Relaxed structures: Au3In4Sn2

Films of Au3In4Sn2 with (100) faces were cut to different thicknesses. Each has the bulk's composition, and bare surfaces. Indices refer to the conventional cell of the ordered crystal (I-4m2). On the cubic axes of the simpler crystal in which In and Sn aren't told apart, (100) is of the type {110}. The in-plane lattice was held at the bulk's, and all atoms relaxed.

Au3In4Sn2 (I-4m2), relaxed in PBEsol:
{"group": "I-4m2", "cell": {"a": 4.644, "c": 19.844}, "sites": [["Au", "2a", 0, 0, 0], ["Au", "4e", 0, 0, 0.3327], ["In", "2c", 0, 0.5, 0.25], ["In", "2d", 0, 0.5, 0.75], ["In", "4f", 0, 0.5, 0.0848], ["Sn", "4f", 0, 0.5, 0.5831]]}

The (100) surface of Au3In4Sn2 (I-4m2), 4.6 Å film, relaxed in r2SCAN:
18
Lattice="4.6708 0 0 0 19.9476 0 0 0 15.3221" pbc="T T F"
Sn 0 11.057 5.903
In 0 15.507 5.927
Au 2.335 17.103 6.197
Sn 0 18.7 6.306
In 0 7.887 6.403
Au 2.335 9.553 6.36
In 0 1.764 7.083
In 0 4.903 7.223
Au 0 13.264 7.603
Au 2.335 3.29 7.719
In 2.335 14.876 8.099
In 2.335 11.738 8.239
In 2.335 17.861 8.919
Sn 2.335 8.726 9.016
Au 0 19.527 8.962
Au 0 7.129 9.125
Sn 2.335 1.083 9.419
In 2.335 5.533 9.395

The (100) surface of Au3In4Sn2 (I-4m2), 4.6 Å film, relaxed in PBEsol:
18
Lattice="4.6441 0 0 0 19.8444 0 0 0 15.3221" pbc="T T F"
Sn 0 11.011 5.954
In 0 15.423 6.005
Au 2.322 17.017 6.207
Au 2.322 9.501 6.348
Sn 0 18.599 6.316
In 0 7.859 6.41
In 0 1.745 7.067
In 0 4.876 7.197
Au 2.322 3.269 7.655
Au 0 13.192 7.667
In 2.322 14.798 8.125
In 2.322 11.667 8.255
In 2.322 17.781 8.912
Sn 2.322 8.676 9.006
Au 0 19.423 8.974
Au 0 7.094 9.115
In 2.322 5.501 9.317
Sn 2.322 1.089 9.368

The (100) surface of Au3In4Sn2 (I-4m2), 7.0 Å film, relaxed in r2SCAN (doubtful: the cell's symmetry or starting geometry may have kept it from a lower structure):
27
Lattice="4.6708 0 0 0 19.9476 0 0 0 17.6441" pbc="T T F"
Sn 0 11.722 6.328
Sn 0 18.244 6.308
In 0 1.551 6.369
In 0 14.97 6.421
In 0 4.905 6.521
In 0 8.423 6.461
Au 2.335 10.129 6.641
Au 2.335 16.617 6.56
Au 2.335 3.244 6.713
Sn 2.335 1.46 8.822
In 2.335 5.083 8.822
Au 0 6.712 8.822
Sn 2.335 8.345 8.822
In 2.335 11.806 8.822
Au 0 13.307 8.822
In 2.335 14.942 8.822
In 2.335 18.235 8.822
Au 0 19.768 8.822
Au 2.335 3.244 10.931
Au 2.335 10.129 11.003
In 0 4.905 11.123
Au 2.335 16.617 11.084
In 0 8.423 11.183
In 0 14.97 11.223
In 0 1.551 11.275
Sn 0 11.722 11.316
Sn 0 18.244 11.336

The (100) surface of Au3In4Sn2 (I-4m2), 7.0 Å film, relaxed in PBEsol (doubtful: the cell's symmetry or starting geometry may have kept it from a lower structure):
27
Lattice="4.6441 0 0 0 19.8444 0 0 0 17.6441" pbc="T T F"
Sn 0 18.157 6.344
In 0 1.566 6.397
Sn 0 11.641 6.368
In 0 4.886 6.539
In 0 8.363 6.471
In 0 14.9 6.451
Au 2.322 10.052 6.633
Au 2.322 16.539 6.566
Au 2.322 3.236 6.694
Sn 2.322 1.482 8.822
In 2.322 5.042 8.822
Au 0 6.672 8.822
Sn 2.322 8.298 8.822
In 2.322 11.718 8.822
Au 0 13.23 8.822
In 2.322 14.862 8.822
In 2.322 18.148 8.822
Au 0 19.69 8.822
Au 2.322 3.236 10.951
Au 2.322 10.052 11.011
In 0 4.886 11.105
Au 2.322 16.539 11.078
In 0 1.566 11.247
In 0 8.363 11.173
In 0 14.9 11.193
Sn 0 11.641 11.277
Sn 0 18.157 11.3

The (100) surface of Au3In4Sn2 (I-4m2), 9.3 Å film, relaxed in r2SCAN:
36
Lattice="4.6708 0 0 0 19.9476 0 0 0 19.9662" pbc="T T F"
In 0 1.559 6.207
In 0 8.401 6.25
In 0 5.071 6.345
Sn 0 18.191 6.398
Sn 0 11.76 6.504
In 0 14.867 6.501
Au 2.335 3.384 6.601
Au 2.335 16.476 6.648
Au 2.335 10.187 6.655
Sn 2.335 1.512 8.645
Sn 2.335 8.325 8.677
In 2.335 5.117 8.767
Au 0 6.737 8.809
In 2.335 18.239 8.764
Au 0 19.826 8.84
In 2.335 14.888 8.95
In 2.335 11.706 8.983
Au 0 13.256 9.051
Au 2.335 3.282 10.915
In 0 1.732 10.983
In 0 4.915 11.016
Au 2.335 9.852 11.126
In 0 8.265 11.202
In 0 15.091 11.199
Au 2.335 16.711 11.158
Sn 0 11.486 11.321
Sn 0 18.299 11.289
Au 0 0.213 13.311
Au 0 6.502 13.318
Au 0 13.357 13.365
Sn 2.335 1.786 13.462
In 2.335 4.893 13.465
Sn 2.335 8.217 13.568
In 2.335 15.045 13.621
In 2.335 18.374 13.716
In 2.335 11.533 13.759

The (100) surface of Au3In4Sn2 (I-4m2), 9.3 Å film, relaxed in PBEsol:
36
Lattice="4.6441 0 0 0 19.8444 0 0 0 19.9662" pbc="T T F"
In 0 1.587 6.303
In 0 8.306 6.304
In 0 5.021 6.421
Sn 0 18.164 6.434
Sn 0 11.64 6.471
In 0 14.839 6.486
Au 2.322 3.356 6.64
Au 2.322 10.052 6.627
Au 2.322 16.461 6.631
Sn 2.322 1.543 8.72
Sn 2.322 8.259 8.703
In 2.322 5.052 8.832
Au 0 6.673 8.845
In 2.322 18.167 8.78
In 2.322 11.632 8.9
In 2.322 14.821 8.888
Au 0 19.761 8.882
Au 0 13.187 8.958
Au 2.322 3.265 11.008
In 0 1.71 11.066
In 0 4.899 11.078
Au 2.322 9.839 11.084
In 0 14.974 11.134
Au 2.322 16.595 11.121
In 0 8.244 11.186
Sn 0 11.465 11.246
Sn 0 18.181 11.263
Au 0 0.13 13.34
Au 0 6.539 13.335
Au 0 13.278 13.326
Sn 2.322 1.718 13.495
In 2.322 4.917 13.48
Sn 2.322 8.242 13.532
In 2.322 14.943 13.545
In 2.322 11.509 13.663
In 2.322 18.228 13.662
